Crystal record: SrSnN2 (I-42d)

SrSnN2 was built from BaSnN2 (I-42d) by replacing Ba by Sr.

Method
Our DFT code relaxed the cell in r2SCAN, with our DFT code's soft PAW datasets, plane waves to 500 eV, Gaussian smearing of 0.02 eV. That geometry also served for the hybrid HSE06 (our DFT code) and the hybrid DD-r2SCANH+SOC (our DFT code). A copy was also relaxed with PBEsol (VASP).

Computing times, on virtual CPUs of a shared AMD EPYC server
Method | k-points | One run
r2SCAN (our DFT code) | 6×6×6 | 35 s on 1 CPU
PBEsol (VASP) | 6×6×6 | not given
mBEEF (VASP) | 6×6×6 | not given
rSCAN (VASP) | 6×6×6 | not given
HSE06 (our DFT code) | 3×3×3 | 30 s on 1 CPU
DD-r2SCANH+SOC (our DFT code) | 3×3×3 | 3.5 min on 2 CPUs
RPA@r2SCAN (VASP) | n/a | not given
One run is the wall time to compute the 8-atom cell from scratch, at fixed geometry with those k-points, plus any analysis of its bands, orbitals and charges, which differs between methods. One run of DD-r2SCANH+SOC (our DFT code) leaves out the run for its permittivity. The RPA's time for a cell covers about twenty starts of its program, on the primitive cell and several k-meshes, which count as one run.

DD-r2SCANH is a dielectric-dependent global hybrid on r2SCAN, whose share of exact exchange is 1/ε∞. By the cell's electronic permittivity in r2SCAN, 1/ε∞ is 17.1%.

Structure
The crystal is tetragonal, I-42d (No. 122), with a = 5.927 Å, c = 7.742 Å. Its sites are N 8d (0.317, 1/4, 0.125); Sn 4b (0, 0, 1/2); Sr 4a (0, 0, 0). Sr has 4 N at 2.58 Å; Sn has 4 N at 2.08 Å.

Properties
Property | Method and value
Band gap (eV) | r2SCAN gives 1.59, HSE06 gives 2.18, PBEsol gives 1.13, DD-r2SCANH+SOC gives 2.64
Formation energy (eV/atom) | r2SCAN gives −0.493, PBEsol gives −0.475
Volume per atom (Å³) | r2SCAN gives 16.99, PBEsol gives 16.76
Mean static permittivity | r2SCAN gives 14.9
Harmonic-mean electron mass (m_e) | r2SCAN gives 0.252, PBEsol gives 0.219
Harmonic-mean hole mass (m_e) | r2SCAN gives 0.74, PBEsol gives 0.60
Long-wavelength refractive index | r2SCAN gives 2.42

In r2SCAN the gap is direct; the valence edge is mainly N p; the conduction edge is mainly Sr s and N s. mBEEF in the program VASP disagrees on the harmonic-mean hole mass, giving 0.94 m_e.

Stability
At 0 K, r2SCAN finds no imaginary vibration at the zone centre, though PBEsol finds it unstable against strain. The RPA's numerical error is about 5 meV per atom in a crystal with a clear gap and 15 in one without, or at times three times that, so it doesn't resolve smaller differences. In RPA@r2SCAN (VASP), at the r2SCAN geometry, this crystal's formation energy from the elements is −0.468 eV/atom.